Monoclinic In7GaSe8 from first principles

The starting structure is that of InSe (P6_3/mmc), with 1/8 of the In replaced by Ga in one ordered arrangement.

The geometry is from PBE+D3(BJ) (VASP, 450 eV cutoff) under symmetry constraints. Values from the machine-learned potential PET-MAD-S 1.6+D3(BJ) follow a separate relaxation.

Computing times, on virtual CPUs of a shared server
Method | k-points | One run
PBE+D3(BJ) (VASP) | 4×7×2 | 2.8 min on 4 CPUs
r2SCAN+rVV10 (VASP) | 4×7×2 | 6.7 min on 16 CPUs
PET-MAD-S 1.6+D3(BJ) | n/a | under 1 s on 1 CPU
One run is the wall time to compute the 16-atom cell from scratch, at fixed geometry with those k-points, plus any analysis of its bands, orbitals and charges, which differs between methods.

Method | Formation energy (eV/atom) | Bulk modulus (GPa)
PBE+D3(BJ) | −0.478 | n/a
PET-MAD-S 1.6+D3(BJ) | −0.665 | 29

At 0 K, PBE+D3(BJ) finds no imaginary vibration at the zone centre.

The crystal is monoclinic (Pm). Its primitive cell in POSCAR format:
In7GaSe8
1.0
6.93 0 0.0094
0 3.9962 0
0.0227 0 16.6846
Ga Se In
1 8 7
Direct
0.1614 0 0.3348
0.8473 0 0.4081
0.6669 0.5 0.9113
0.6669 0.5 0.5873
0.8398 0 0.0904
0.3179 0.5 0.4014
0.1672 0 0.9115
0.1681 0 0.5875
0.327 0.5 0.0954
0.8338 0 0.6656
0.6677 0.5 0.166
0.6692 0.5 0.3323
0.8347 0 0.8331
0.3336 0.5 0.666
0.1641 0 0.1762
0.3342 0.5 0.8331